Relaxed structures: SnSi3Ge4

One point defect at a time was put into SnSi3Ge4: Sn vacancy; Sn interstitial. The perfect cell has 32 atoms. Its lattice was held, and the atoms relaxed.

SnSi3Ge4 (Amm2), relaxed in PBEsol (GPAW):
{"group": "Amm2", "cell": {"a": 4.022, "b": 8.056, "c": 11.386}, "sites": [["Ge", "2a", 0, 0, 0.1241], ["Ge", "2a", 0, 0, 0.638], ["Ge", "4e", 0.5, 0.2386, 0.8693], ["Si", "2b", 0.5, 0, 0.9989], ["Si", "4d", 0, 0.25, 0.7502], ["Sn", "2b", 0.5, 0, 0.5]]}

A neutral Sn vacancy in SnSi3Ge4 (Amm2), 32-atom cell, relaxed in PBEsol (GPAW):
{"group": "Imm2", "cell": {"a": 8.056, "b": 16.086, "c": 11.386}, "sites": [["Ge", "4c", 0.2379, 0, 0.1312], ["Ge", "4c", 0.241, 0, 0.6118], ["Ge", "4d", 0, 0.0895, 0.3902], ["Ge", "4d", 0, 0.1254, 0.8741], ["Ge", "4d", 0, 0.3731, 0.355], ["Ge", "4d", 0, 0.3758, 0.8742], ["Ge", "8e", 0.2367, 0.2468, 0.1332], ["Si", "2a", 0, 0, 0.9996], ["Si", "2b", 0, 0.5, 0.9984], ["Si", "4d", 0, 0.2503, 0.0003], ["Si", "8e", 0.2407, 0.1215, 0.2583], ["Si", "8e", 0.2452, 0.1232, 0.7422], ["Sn", "2b", 0, 0.5, 0.4989], ["Sn", "4d", 0, 0.2411, 0.4969]]}

A neutral Sn interstitial in SnSi3Ge4 (Amm2), 32-atom cell, relaxed in PBEsol (GPAW):
33
Lattice="0 8.0563 0 8.0431 -4.0281 -5.6931 -8.0431 -4.0281 -5.6931" pbc="T T T"
Ge 0.009 0.033 -9.98
Ge 0.009 -3.98 -9.802
Si 0.009 -6.029 -8.583
Si 0.009 -1.974 -8.52
Ge -2.089 2.019 -7.361
Ge 2.106 2.019 -7.361
Ge -2.055 -2.114 -7.218
Ge 2.072 -2.114 -7.218
Ge -5.96 2.187 -6.997
Ge 5.977 2.187 -6.997
Si -2.01 3.895 -5.858
Si 2.027 3.895 -5.858
Si -6.014 -3.877 -5.681
Si 6.032 -3.877 -5.681
Sn -1.901 0.039 -5.689
Sn 1.919 0.039 -5.689
Sn -5.883 0.093 -5.497
Sn 5.9 0.093 -5.497
Sn 0.009 -2.208 -4.851
Ge 0.009 2.862 -4.796
Ge -3.932 4.055 -4.353
Ge 3.95 4.055 -4.353
Ge -3.839 0.04 -4.012
Ge 3.857 0.04 -4.012
Ge 0.009 0.506 -3.808
Si -3.867 6.012 -2.886
Si 3.884 6.012 -2.886
Si -3.929 2.107 -2.843
Si 3.946 2.107 -2.843
Si 0.009 3.132 -2.388
Si 0.009 5.518 -2.255
Ge -1.983 2.113 -1.427
Ge 2 2.113 -1.427
